Relaxed structures: CuZnAl4

In CuZnAl4, one Cu atom in 4 was replaced by Li, Ag or Cd. All runs used one cell of 24 atoms, in which the atoms and the lattice relaxed.

CuZnAl4 (I422), relaxed in PBE (GPAW):
{"group": "I422", "cell": {"a": 6.178, "c": 4.933}, "sites": [["Al", "8j", 0.1541, 0.3459, 0.25], ["Cu", "2b", 0, 0, 0.5], ["Zn", "2a", 0, 0, 0]]}

Li substituting for Cu in CuZnAl4 (I422), 1 in 4, relaxed in PBE (GPAW):
{"group": "I422", "cell": {"a": 8.76, "c": 9.893}, "sites": [["Al", "16k", 0.0929, 0.2499, 0.6254], ["Al", "16k", 0.0986, 0.2543, 0.1288], ["Cu", "2b", 0, 0, 0.5], ["Cu", "4d", 0, 0.5, 0.25], ["Li", "2a", 0, 0, 0], ["Zn", "4c", 0, 0.5, 0], ["Zn", "4e", 0, 0, 0.2451]]}

Ag substituting for Cu in CuZnAl4 (I422), 1 in 4, relaxed in PBE (GPAW):
{"group": "I422", "cell": {"a": 8.79, "c": 9.98}, "sites": [["Ag", "2a", 0, 0, 0], ["Al", "16k", 0.0957, 0.2509, 0.623], ["Al", "16k", 0.098, 0.2564, 0.1318], ["Cu", "2b", 0, 0, 0.5], ["Cu", "4d", 0, 0.5, 0.25], ["Zn", "4c", 0, 0.5, 0], ["Zn", "4e", 0, 0, 0.2557]]}

Cd substituting for Cu in CuZnAl4 (I422), 1 in 4, relaxed in PBE (GPAW):
{"group": "I422", "cell": {"a": 8.799, "c": 10.127}, "sites": [["Al", "16k", 0.0951, 0.2511, 0.6218], ["Al", "16k", 0.1003, 0.2607, 0.1362], ["Cd", "2a", 0, 0, 0], ["Cu", "2b", 0, 0, 0.5], ["Cu", "4d", 0, 0.5, 0.25], ["Zn", "4c", 0, 0.5, 0], ["Zn", "4e", 0, 0, 0.2569]]}
